Computed properties of Hf2TiMo3C2 (P3m1)

Hf2TiMo3C2 was built from Hf2TiCr3C2 (P3m1; itself made from TiCr3Al2C2 by substitution) by replacing Cr by Mo.

PBEsol: plane-wave DFT (VASP), gave the structure
PET-OMat-S: machine-learned potential, relaxed for itself

Computing times, on virtual CPUs of a shared Intel Xeon server
Method | k-points | One run
PBEsol (VASP) | 14×14×3 | 2.4 min on 2 CPUs
RPA@PBEsol (VASP) | n/a | 96 min on 16 CPUs
PET-OMat-S | n/a | under 1 s on 1 CPU
One run is the wall time to compute the 8-atom cell from scratch, at fixed geometry with those k-points, plus any analysis of its bands, orbitals and charges, which differs between methods. The RPA's time for a cell covers about twenty starts of its program, on the primitive cell and several k-meshes, which count as one run.

A machine-learned potential finds that this structure, once disturbed, distorts and gains at least 32 meV per atom. The formation energy's elemental references include diamond-cubic C. The density of states is a broadened average over interpolated bands, and can be 20% or more from the value at the Fermi level itself.

The crystal is trigonal (P3m1). Its primitive cell in extended XYZ format, in Å:
8
Lattice="3.038 0 0 -1.519 2.631 0 0 0 14.6137" pbc="T T T"
C 0 1.754 7.287
C 0 1.754 0.015
Ti 0 0 8.453
Mo 1.519 0.877 6.11
Mo 1.519 0.877 1.176
Mo 0 0 13.471
Hf 0 0 3.634
Hf 1.519 0.877 11.002

At 0 K, PET-OMat-S finds a vibration that is very soft or unstable. The RPA's numerical error is about 5 meV per atom in a crystal with a clear gap and 15 in one without (40 in a magnetic metal), or at times three times that, so it doesn't resolve smaller differences. In RPA@PBEsol (VASP), at the PBEsol geometry and so with some strain energy, this crystal's formation energy from the elements is −0.154 eV/atom.

Property | PBEsol | PET-OMat-S
Formation energy (eV/atom) | −0.191 | −0.194
Volume per atom (Å³) | 14.60 | 15.02
Density of states at E_F (states/eV per atom) | 1.05 | n/a

It has no band gap in PBEsol, and the states at the Fermi level are mainly Mo d and Hf d.